Crystal record: CdCu4In (F-43m)

This crystal was modelled from MgCu4In (F-43m) by replacing Mg by Cd.

VASP relaxed the cell in r2SCAN, with PBE PAW potentials (Cu, Cd, In_d), a 520 eV cutoff, Gaussian smearing of 0.1 eV. A copy was also relaxed with the machine-learned potential PET-OMat-S.

Computing times, on virtual CPUs of a shared Intel Xeon server
Method | k-points | One run
r2SCAN (VASP) | 9×9×9 | not given
r2SCAN (GPAW) | 9×9×9 | 2.9 min on 2 CPUs
r2SCAN+D3(BJ) (GPAW) | 9×9×9 | 2.7 min on 2 CPUs
r2SCAN-L (VASP) | 9×9×9 | not given
PET-OMat-S | n/a | under 1 s on 1 CPU
One run is the wall time to compute the 6-atom cell from scratch, at fixed geometry with those k-points, plus any analysis of its bands, orbitals and charges, which differs between methods.

The density of states is a broadened average over interpolated bands, and can be 20% or more from the value at the Fermi level itself.

The crystal is cubic (F-43m). Its primitive cell in JSON:
{"lattice_angstrom": [[0.0, 3.5189, 3.5189], [3.5189, 0.0, 3.5189], [3.5189, 3.5189, 0.0]], "species": ["Cd", "Cu", "Cu", "Cu", "Cu", "In"], "fractional": [[0.0, 0.0, 0.0], [0.3749, 0.8753, 0.3749], [0.3749, 0.3749, 0.8753], [0.3749, 0.3749, 0.3749], [0.8753, 0.3749, 0.3749], [0.75, 0.75, 0.75]]}

Method | Formation energy (eV/atom) | Volume per atom (Å³) | Bulk modulus (GPa) | Density of states at E_F (states/eV per atom)
r2SCAN | −0.012 | 14.52 | n/a | 0.39
PET-OMat-S | −0.014 | 14.96 | 101 | n/a

It has no band gap in r2SCAN, and the states at the Fermi level are mainly Cu d and Cu p.

At 0 K, PET-OMat-S finds no imaginary vibration in a supercell of 48 atoms.